Relaxed structures: BaPdRhGe2

Hydrostatic pressure was applied to BaPdRhGe2. The atoms and the lattice relaxed at each pressure.

BaPdRhGe2 (F222), relaxed in PBEsol (GPAW):
{"group": "F222", "cell": {"a": 6.268, "b": 11.51, "c": 17.547}, "sites": [["Ba", "4a", 0, 0, 0], ["Ba", "8g", 0, 0, 0.3334], ["Ge", "8f", 0, 0.1443, 0.5], ["Ge", "16k", 0.0096, 0.1435, 0.1668], ["Pd", "4d", 0.25, 0.25, 0.75], ["Pd", "8h", 0.25, 0.25, 0.5843], ["Rh", "4c", 0.25, 0.25, 0.25], ["Rh", "8h", 0.25, 0.25, 0.0826]]}

BaPdRhGe2 (F222), at 0.5 GPa, relaxed in r2SCAN (VASP):
{"group": "F222", "cell": {"a": 6.287, "b": 11.857, "c": 17.562}, "sites": [["Ba", "4a", 0, 0, 0], ["Ba", "8g", 0, 0, 0.3335], ["Ge", "8f", 0, 0.1483, 0.5], ["Ge", "16k", 0.0107, 0.1474, 0.1667], ["Pd", "4d", 0.25, 0.25, 0.75], ["Pd", "8h", 0.25, 0.25, 0.5845], ["Rh", "4c", 0.25, 0.25, 0.25], ["Rh", "8h", 0.25, 0.25, 0.0824]]}

BaPdRhGe2 (F222), at 0.5 GPa, relaxed in PBEsol (GPAW):
{"group": "F222", "cell": {"a": 6.244, "b": 11.453, "c": 17.544}, "sites": [["Ba", "4a", 0, 0, 0], ["Ba", "8g", 0, 0, 0.3334], ["Ge", "8f", 0, 0.1432, 0.5], ["Ge", "16k", 0.0095, 0.1424, 0.1668], ["Pd", "4d", 0.25, 0.25, 0.75], ["Pd", "8h", 0.25, 0.25, 0.5843], ["Rh", "4c", 0.25, 0.25, 0.25], ["Rh", "8h", 0.25, 0.25, 0.0826]]}

BaPdRhGe2 (F222), at 1 GPa, relaxed in r2SCAN (VASP):
{"group": "F222", "cell": {"a": 6.268, "b": 11.789, "c": 17.559}, "sites": [["Ba", "4a", 0, 0, 0], ["Ba", "8g", 0, 0, 0.3335], ["Ge", "8f", 0, 0.1474, 0.5], ["Ge", "16k", 0.0106, 0.1465, 0.1668], ["Pd", "4d", 0.25, 0.25, 0.75], ["Pd", "8h", 0.25, 0.25, 0.5845], ["Rh", "4c", 0.25, 0.25, 0.25], ["Rh", "8h", 0.25, 0.25, 0.0825]]}

BaPdRhGe2 (F222), at 1 GPa, relaxed in PBEsol (GPAW):
{"group": "F222", "cell": {"a": 6.232, "b": 11.385, "c": 17.539}, "sites": [["Ba", "4a", 0, 0, 0], ["Ba", "8g", 0, 0, 0.3334], ["Ge", "8f", 0, 0.1423, 0.5], ["Ge", "16k", 0.0093, 0.1416, 0.1668], ["Pd", "4d", 0.25, 0.25, 0.75], ["Pd", "8h", 0.25, 0.25, 0.5842], ["Rh", "4c", 0.25, 0.25, 0.25], ["Rh", "8h", 0.25, 0.25, 0.0827]]}

BaPdRhGe2 (F222), at 1.5 GPa, relaxed in r2SCAN (VASP):
{"group": "F222", "cell": {"a": 6.254, "b": 11.718, "c": 17.555}, "sites": [["Ba", "4c", 0.25, 0.25, 0.25], ["Ba", "8h", 0.25, 0.25, 0.5835], ["Ge", "8i", 0.25, 0.1034, 0.75], ["Ge", "16k", 0.2396, 0.1043, 0.4168], ["Pd", "4a", 0, 0, 0], ["Pd", "8g", 0, 0, 0.1656], ["Rh", "4b", 0, 0, 0.5], ["Rh", "8g", 0, 0, 0.3326]]}

BaPdRhGe2 (F222), at 1.5 GPa, relaxed in PBEsol (GPAW):
{"group": "F222", "cell": {"a": 6.216, "b": 11.326, "c": 17.535}, "sites": [["Ba", "4a", 0, 0, 0], ["Ba", "8g", 0, 0, 0.3334], ["Ge", "8f", 0, 0.1415, 0.5], ["Ge", "16k", 0.0092, 0.1407, 0.1668], ["Pd", "4d", 0.25, 0.25, 0.75], ["Pd", "8h", 0.25, 0.25, 0.5842], ["Rh", "4c", 0.25, 0.25, 0.25], ["Rh", "8h", 0.25, 0.25, 0.0827]]}
